Relaxed structures: In2Al2NSb3

In In2Al2NSb3, a fraction x of the Al atoms was replaced by Ga. Every composition used one cell of 8 atoms with 2 of these sites, and the atoms and the lattice relaxed.

In2Al2NSb3 (Pmm2), relaxed in r2SCAN (our DFT code):
{"group": "Pmm2", "cell": {"a": 4.052, "b": 8.666, "c": 5.884}, "sites": [["Al", "1a", 0, 0, 0.9032], ["Al", "1b", 0, 0.5, 0.0404], ["In", "2h", 0.5, 0.2038, 0.5438], ["N", "1c", 0.5, 0, 0.7711], ["Sb", "1d", 0.5, 0.5, 0.758], ["Sb", "2g", 0, 0.2228, 0.2198]]}

In2Al2NSb3 (Pmm2), relaxed in PBEsol (our DFT code):
{"group": "Pmm2", "cell": {"a": 3.966, "b": 8.649, "c": 5.903}, "sites": [["Al", "1a", 0, 0, 0.8934], ["Al", "1b", 0, 0.5, 0.0485], ["In", "2h", 0.5, 0.2045, 0.5475], ["N", "1c", 0.5, 0, 0.7712], ["Sb", "1d", 0.5, 0.5, 0.7585], ["Sb", "2g", 0, 0.2194, 0.2166]]}

In2Al2NSb3 (Pmm2), relaxed in r2SCAN+SOC (our DFT code):
{"group": "Pmm2", "cell": {"a": 4.052, "b": 8.664, "c": 5.883}, "sites": [["Al", "1a", 0, 0, 0.9028], ["Al", "1b", 0, 0.5, 0.0405], ["In", "2h", 0.5, 0.2039, 0.5437], ["N", "1c", 0.5, 0, 0.771], ["Sb", "1d", 0.5, 0.5, 0.7583], ["Sb", "2g", 0, 0.2228, 0.2199]]}

In2Al2NSb3 (Pmm2), relaxed in rMS-RPBEl (VASP):
{"group": "Pmm2", "cell": {"a": 4.027, "b": 8.708, "c": 5.96}, "sites": [["Al", "1a", 0, 0, 0.8974], ["Al", "1b", 0, 0.5, 0.0435], ["In", "2h", 0.5, 0.204, 0.5454], ["N", "1c", 0.5, 0, 0.7728], ["Sb", "1d", 0.5, 0.5, 0.7577], ["Sb", "2g", 0, 0.2208, 0.2189]]}

In2Al2NSb3 (Pmm2), relaxed in HSE06 (our DFT code):
{"group": "Pmm2", "cell": {"a": 4.067, "b": 8.637, "c": 5.847}, "sites": [["Al", "1a", 0, 0, 0.9036], ["Al", "1b", 0, 0.5, 0.0401], ["In", "2h", 0.5, 0.2038, 0.5426], ["N", "1c", 0.5, 0, 0.7697], ["Sb", "1d", 0.5, 0.5, 0.7588], ["Sb", "2g", 0, 0.223, 0.2212]]}

In2Al2NSb3 (Pmm2), relaxed in LDA (CP2K):
{"group": "Pmm2", "cell": {"a": 3.957, "b": 8.573, "c": 5.849}, "sites": [["Al", "1a", 0, 0, 0.8965], ["Al", "1b", 0, 0.5, 0.0456], ["In", "2h", 0.5, 0.2049, 0.5458], ["N", "1c", 0.5, 0, 0.772], ["Sb", "1d", 0.5, 0.5, 0.7596], ["Sb", "2g", 0, 0.2207, 0.2174]]}

In2AlGaNSb3 (Pmm2), unstable to distortion according to a learned potential, relaxed in PBEsol (our DFT code):
{"group": "Pmm2", "cell": {"a": 4.077, "b": 8.594, "c": 5.918}, "sites": [["Al", "1b", 0, 0.5, 0.0386], ["Ga", "1a", 0, 0, 0.9074], ["In", "2h", 0.5, 0.2026, 0.5439], ["N", "1c", 0.5, 0, 0.7641], ["Sb", "1d", 0.5, 0.5, 0.7581], ["Sb", "2g", 0, 0.2228, 0.222]]}

In2AlGaNSb3 (Pmm2), unstable to distortion according to a learned potential, relaxed in r2SCAN+SOC (our DFT code):
{"group": "Pmm2", "cell": {"a": 4.164, "b": 8.631, "c": 5.875}, "sites": [["Al", "1b", 0, 0.5, 0.0309], ["Ga", "1a", 0, 0, 0.9166], ["In", "2h", 0.5, 0.202, 0.5409], ["N", "1c", 0.5, 0, 0.7633], ["Sb", "1d", 0.5, 0.5, 0.7571], ["Sb", "2g", 0, 0.2264, 0.2252]]}

In2AlGaNSb3 (Pmm2), unstable to distortion according to a learned potential, relaxed in rMS-RPBEl (VASP):
{"group": "Pmm2", "cell": {"a": 4.17, "b": 8.679, "c": 5.944}, "sites": [["Al", "1b", 0, 0.5, 0.0357], ["Ga", "1a", 0, 0, 0.9097], ["In", "2h", 0.5, 0.2031, 0.5413], ["N", "1c", 0.5, 0, 0.7631], ["Sb", "1d", 0.5, 0.5, 0.7595], ["Sb", "2g", 0, 0.2239, 0.2247]]}

In2AlGaNSb3 (Pmm2), unstable to distortion according to a learned potential, relaxed in HSE06 (our DFT code):
{"group": "Pmm2", "cell": {"a": 4.163, "b": 8.616, "c": 5.86}, "sites": [["Al", "1b", 0, 0.5, 0.03], ["Ga", "1a", 0, 0, 0.9184], ["In", "2h", 0.5, 0.202, 0.5403], ["N", "1c", 0.5, 0, 0.7619], ["Sb", "1d", 0.5, 0.5, 0.7568], ["Sb", "2g", 0, 0.2269, 0.2262]]}

In2AlGaNSb3 (Pmm2), unstable to distortion according to a learned potential, relaxed in LDA (CP2K):
{"group": "Pmm2", "cell": {"a": 4.061, "b": 8.518, "c": 5.863}, "sites": [["Al", "1b", 0, 0.5, 0.0366], ["Ga", "1a", 0, 0, 0.9095], ["In", "2h", 0.5, 0.2033, 0.5422], ["N", "1c", 0.5, 0, 0.7646], ["Sb", "1d", 0.5, 0.5, 0.7595], ["Sb", "2g", 0, 0.2238, 0.2227]]}

In2Ga2NSb3 (Pmm2), unstable to distortion according to a learned potential, relaxed in PBEsol (our DFT code):
{"group": "Pmm2", "cell": {"a": 4.052, "b": 8.53, "c": 5.962}, "sites": [["Ga", "1a", 0, 0, 0.9026], ["Ga", "1b", 0, 0.5, 0.0419], ["In", "2h", 0.5, 0.2043, 0.5438], ["N", "1c", 0.5, 0, 0.7622], ["Sb", "1d", 0.5, 0.5, 0.7642], ["Sb", "2g", 0, 0.2224, 0.2208]]}

In2Ga2NSb3 (Pmm2), unstable to distortion according to a learned potential, relaxed in r2SCAN+SOC (our DFT code):
{"group": "Pmm2", "cell": {"a": 4.142, "b": 8.581, "c": 5.904}, "sites": [["Ga", "1a", 0, 0, 0.9126], ["Ga", "1b", 0, 0.5, 0.0338], ["In", "2h", 0.5, 0.2033, 0.5409], ["N", "1c", 0.5, 0, 0.7619], ["Sb", "1d", 0.5, 0.5, 0.7616], ["Sb", "2g", 0, 0.2262, 0.2241]]}

In2Ga2NSb3 (Pmm2), unstable to distortion according to a learned potential, relaxed in rMS-RPBEl (VASP):
{"group": "Pmm2", "cell": {"a": 4.123, "b": 8.611, "c": 6.016}, "sites": [["Ga", "1a", 0, 0, 0.9073], ["Ga", "1b", 0, 0.5, 0.0379], ["In", "2h", 0.5, 0.2047, 0.5417], ["N", "1c", 0.5, 0, 0.7615], ["Sb", "1d", 0.5, 0.5, 0.7641], ["Sb", "2g", 0, 0.2242, 0.2229]]}

In2Ga2NSb3 (Pmm2), unstable to distortion according to a learned potential, relaxed in HSE06 (our DFT code):
{"group": "Pmm2", "cell": {"a": 4.151, "b": 8.58, "c": 5.878}, "sites": [["Ga", "1a", 0, 0, 0.9156], ["Ga", "1b", 0, 0.5, 0.0323], ["In", "2h", 0.5, 0.2029, 0.5401], ["N", "1c", 0.5, 0, 0.761], ["Sb", "1d", 0.5, 0.5, 0.7598], ["Sb", "2g", 0, 0.2269, 0.2256]]}
